Computed properties of Ba2RuNbO6 (P4/mmm)

This crystal was modelled from Sr2RuNbO6 (P4/mmm; itself made from SrRuO3 by substitution) by replacing Sr by Ba.

The geometry is from PBE (VASP, 520 eV cutoff) under symmetry constraints. Values from the machine-learned potential MACE-MPA-0 follow a separate relaxation.

Computing times, on virtual CPUs of a shared server
Method | k-points | One run
PBE (VASP) | 8×8×4 | 4.6 min on 2 CPUs
MACE-MPA-0 | n/a | under 1 s on 1 CPU
One run is the wall time to compute the 10-atom cell from scratch, at fixed geometry with those k-points, plus any analysis of its bands, orbitals and charges, which differs between methods.

The density of states is a broadened average over interpolated bands, and can be 20% or more from the value at the Fermi level itself. PBE often misses the gap of magnetic compounds like this one. Bulk Ba2RuNbO6 was computed with parallel spins. At its relaxed geometry under PBE, one antiparallel start ends about 35 meV per magnetic atom higher, and no other order was tried.

{"space_group": "P4/mmm (No. 123)", "abc_angstrom": [4.11, 4.11, 8.118], "angles": [90, 90, 90], "sites": [["O", "2f", 0, 0.5, 0], ["O", "2g", 0, 0, 0.243], ["O", "2e", 0, 0.5, 0.5], ["Ba", "2h", 0.5, 0.5, 0.2657], ["Nb", "1a", 0, 0, 0], ["Ru", "1b", 0, 0, 0.5]]}

At 0 K, MACE-MPA-0 finds no imaginary vibration in a supercell of 40 atoms.

Formation energy (eV/atom): PBE gives −2.381, MACE-MPA-0 gives −2.454
Spin moment per atom (μB): PBE gives 0.13
Volume per atom (Å³): PBE gives 13.72, MACE-MPA-0 gives 14.05
Bulk modulus (GPa): MACE-MPA-0 gives 155
Density of states at E_F (states/eV per atom): PBE gives 0.26

It has no band gap in PBE, and the states at the Fermi level are mainly Ru d and O p.